Relaxed structures: HfO2

In HfO2, one Hf atom in 8 was replaced by Si, Y or Ta. All runs used one cell of 24 atoms, in which the atoms and the lattice relaxed.

Si substituting for Hf in HfO2 (P42/nmc), 1 in 8, relaxed in PBEsol (VASP):
{"group": "F-43m", "cell": {"a": 10.043}, "sites": [["Hf", "4d", 0.25, 0.25, 0.75], ["Hf", "24f", 0, 0, 0.2459], ["O", "16e", 0.1016, 0.1016, 0.1016], ["O", "16e", 0.1049, 0.1049, 0.6049], ["O", "16e", 0.1375, 0.1375, 0.8625], ["O", "16e", 0.1521, 0.1521, 0.3479], ["Si", "4c", 0.25, 0.25, 0.25]]}

Y substituting for Hf in HfO2 (P42/nmc), 1 in 8, spin-polarized, relaxed in PBEsol (VASP):
{"group": "I-4m2", "cell": {"a": 7.187, "c": 10.263}, "sites": [["Hf", "2d", 0, 0.5, 0.75], ["Hf", "4e", 0, 0, 0.2528], ["Hf", "8g", 0.248, 0.248, 0], ["O", "8i", 0, 0.2274, 0.1372], ["O", "8i", 0, 0.2425, 0.6497], ["O", "8i", 0, 0.2525, 0.4005], ["O", "8i", 0, 0.2757, 0.8973], ["Y", "2c", 0, 0.5, 0.25]]}

Ta substituting for Hf in HfO2 (P42/nmc), 1 in 8, spin-polarized, relaxed in PBEsol (VASP):
{"group": "I-4m2", "cell": {"a": 7.109, "c": 10.203}, "sites": [["Hf", "2d", 0, 0.5, 0.75], ["Hf", "4e", 0, 0, 0.2507], ["Hf", "8g", 0.2494, 0.2494, 0.5], ["O", "8i", 0, 0.2378, 0.898], ["O", "8i", 0, 0.2381, 0.3966], ["O", "8i", 0, 0.2567, 0.6466], ["O", "8i", 0, 0.2574, 0.1491], ["Ta", "2c", 0, 0.5, 0.25]]}
